Relaxed structures: Zr3SnS8

In a sheet of Zr3SnS8, every Zr atom was replaced by Ti or Hf. Each began in the structure of Zr3SnS8, and the atoms and the in-plane lattice relaxed within its symmetry.

A sheet of Zr3SnS8, relaxed in PBE (our DFT code):
12
Lattice="7.3997 0 0 -3.6999 6.4083 0 0 0 15.9356" pbc="T T F"
S 1.861 1.075 6.503
S 5.538 1.075 6.503
S 0 4.272 6.53
S 3.7 4.259 6.503
Sn 0 0 7.968
Zr 3.7 0 7.968
Zr -1.85 3.204 7.968
Zr 1.85 3.204 7.968
S 0 2.149 9.433
S 3.7 2.136 9.405
S -1.838 5.334 9.433
S 1.838 5.334 9.433

A sheet of Zr3SnS8, relaxed in r2SCAN (our DFT code):
12
Lattice="7.3922 0 0 -3.6961 6.4018 0 0 0 15.9356" pbc="T T F"
S 1.845 1.065 6.517
S 5.547 1.065 6.517
S 0 4.268 6.542
S 3.696 4.272 6.517
Sn 0 0 7.968
Zr 3.696 0 7.968
Zr -1.848 3.201 7.968
Zr 1.848 3.201 7.968
S 0 2.13 9.418
S 3.696 2.134 9.394
S -1.851 5.337 9.418
S 1.851 5.337 9.418

A sheet of Zr3SnS8, relaxed in vdW-DF-C09 (SIESTA):
12
Lattice="7.2921 0 0 -3.646 6.3151 0 0 0 15.9356" pbc="T T F"
S 1.851 1.069 6.476
S 5.441 1.069 6.476
S 0 4.21 6.511
S 3.646 4.178 6.476
Sn 0 0 7.968
Zr 3.646 0 7.968
Zr -1.823 3.158 7.968
Zr 1.823 3.158 7.968
S 3.646 2.105 9.425
S 0 2.137 9.459
S -1.795 5.247 9.459
S 1.795 5.247 9.459

A sheet of Ti3SnS8, relaxed in PBE (our DFT code):
12
Lattice="7.0219 0 0 -3.511 6.0811 0 0 0 15.8539" pbc="T T F"
S 1.838 1.061 6.488
S 5.183 1.061 6.488
S 3.511 3.958 6.488
S 0 4.054 6.543
Sn 0 0 7.927
Ti 3.511 0 7.927
Ti -1.755 3.041 7.927
Ti 1.755 3.041 7.927
S 3.511 2.027 9.311
S 0 2.123 9.366
S -1.672 5.02 9.366
S 1.672 5.02 9.366

A sheet of Hf3SnS8, relaxed in PBE (our DFT code):
12
Lattice="7.3489 0 0 -3.6744 6.3643 0 0 0 15.9443" pbc="T T F"
S 1.858 1.073 6.51
S 5.491 1.073 6.51
S 0 4.243 6.537
S 3.674 4.219 6.51
Sn 0 0 7.972
Hf 3.674 0 7.972
Hf -1.837 3.182 7.972
Hf 1.837 3.182 7.972
S 0 2.146 9.434
S 3.674 2.121 9.407
S -1.816 5.291 9.434
S 1.816 5.291 9.434

A sheet of Hf3SnS8, relaxed in r2SCAN (our DFT code):
12
Lattice="7.3261 0 0 -3.6631 6.3446 0 0 0 15.9443" pbc="T T F"
S 1.842 1.063 6.525
S 5.484 1.063 6.525
S 3.663 4.218 6.525
S 0 4.23 6.55
Sn 0 0 7.972
Hf 3.663 0 7.972
Hf -1.832 3.172 7.972
Hf 1.832 3.172 7.972
S 0 2.127 9.419
S 3.663 2.115 9.394
S -1.821 5.281 9.419
S 1.821 5.281 9.419

A sheet of Hf3SnS8, relaxed in vdW-DF-C09 (SIESTA):
12
Lattice="7.2403 0 0 -3.6201 6.2703 0 0 0 15.9443" pbc="T T F"
S 1.849 1.067 6.489
S 5.391 1.067 6.489
S 3.62 4.135 6.489
S 0 4.18 6.524
Sn 0 0 7.972
Hf 3.62 0 7.972
Hf -1.81 3.135 7.972
Hf 1.81 3.135 7.972
S 3.62 2.09 9.42
S 0 2.135 9.455
S -1.771 5.203 9.455
S 1.771 5.203 9.455

A sheet of Ti3SnS8, held on the lattice of Zr3SnS8, relaxed in PBE (our DFT code):
12
Lattice="7.3996 0 0 -3.6998 6.4083 0 0 0 15.9356" pbc="T T F"
S 1.937 1.118 6.619
S 5.463 1.118 6.619
S 3.7 4.172 6.619
S 0 4.272 6.663
Sn 0 0 7.968
Ti 3.7 0 7.968
Ti -1.85 3.204 7.968
Ti 1.85 3.204 7.968
S 3.7 2.136 9.273
S 0 2.236 9.317
S -1.763 5.29 9.317
S 1.763 5.29 9.317

A sheet of Ti3SnS8, held on the lattice of Zr3SnS8, relaxed in r2SCAN (our DFT code):
12
Lattice="7.3921 0 0 -3.6961 6.4018 0 0 0 15.9356" pbc="T T F"
S 1.918 1.107 6.631
S 5.474 1.107 6.631
S 3.696 4.187 6.631
S 0 4.268 6.675
Sn 0 0 7.968
Ti 3.696 0 7.968
Ti -1.848 3.201 7.968
Ti 1.848 3.201 7.968
S 3.696 2.134 9.261
S 0 2.215 9.305
S -1.778 5.294 9.305
S 1.778 5.294 9.305
